Relaxed structures: Ga2AlSbAs2

In Ga2AlSbAs2, one Ga atom in 10 (next to 4 As) was replaced by Mg or In. All runs used one cell of 30 atoms, in which the atoms and the lattice relaxed.

Mg substituting for Ga (next to 4 As) in Ga2AlSbAs2 (Imm2), 1 in 10, relaxed in PBEsol (VASP):
30
Lattice="-8.2835 4.1238 0 -4.1442 -8.2526 0 -6.2139 -2.0644 8.7546" pbc="T T T"
Sb -10.378 0.024 1.402
Sb -6.213 -0.001 1.439
Sb -2.049 -0.027 1.402
Sb -10.335 -4.108 1.476
Sb -6.236 -4.148 1.476
Al -10.356 -6.207 3.085
Al -6.229 -6.243 3.079
Al -10.342 -2.013 3.079
Al -6.215 -2.049 3.085
Al -10.355 2.06 3.085
As -8.29 -6.306 4.412
As -12.427 -2.066 4.446
As -8.281 -1.95 4.412
As -12.43 -6.144 4.462
As -4.141 -2.111 4.462
Ga -8.313 -8.296 5.83
Mg -8.285 -4.128 5.816
Ga -8.258 0.04 5.83
Ga -12.474 -4.103 5.875
Ga -12.38 -0.029 5.875
As -10.358 -8.254 7.24
As -14.547 -4.129 7.226
As -10.45 -4.122 7.238
As -14.404 -0.01 7.238
As -10.308 -0.003 7.226
Ga -14.499 -6.192 8.607
Ga -10.408 -6.165 8.602
Ga -14.483 -2.057 8.601
Ga -10.371 -2.075 8.601
Ga -6.163 -2.09 8.602

In substituting for Ga (next to 4 As) in Ga2AlSbAs2 (Imm2), 1 in 10, relaxed in PBEsol (VASP):
30
Lattice="-8.2778 4.1386 0 -4.1391 -8.2776 0 -6.2084 -2.0695 8.7831" pbc="T T T"
Sb -10.362 0.022 1.428
Sb -2.055 -0.022 1.428
Sb -6.23 -4.152 1.472
Sb -10.326 -4.126 1.472
Sb -6.208 0 1.451
Al -10.372 -6.217 3.068
Al -6.2 -6.243 3.06
Al -6.184 -2.06 3.068
Al -10.356 -2.035 3.06
Al -10.347 2.069 3.082
As -8.284 -6.335 4.393
As -8.272 -1.943 4.393
As -12.422 -6.179 4.473
As -12.417 -2.07 4.46
As -4.134 -2.099 4.473
In -8.278 -4.139 5.85
Ga -8.295 -8.319 5.865
Ga -12.459 -4.122 5.863
Ga -12.374 -0.017 5.863
Ga -8.261 0.042 5.865
As -14.515 -4.143 7.246
As -10.319 0.004 7.246
As -10.347 -8.278 7.258
As -10.463 -4.132 7.311
As -14.371 -0.007 7.311
Ga -14.486 -6.208 8.635
Ga -14.478 -2.092 8.65
Ga -10.356 -2.047 8.65
Ga -10.381 -6.213 8.655
Ga -6.174 -2.065 8.655
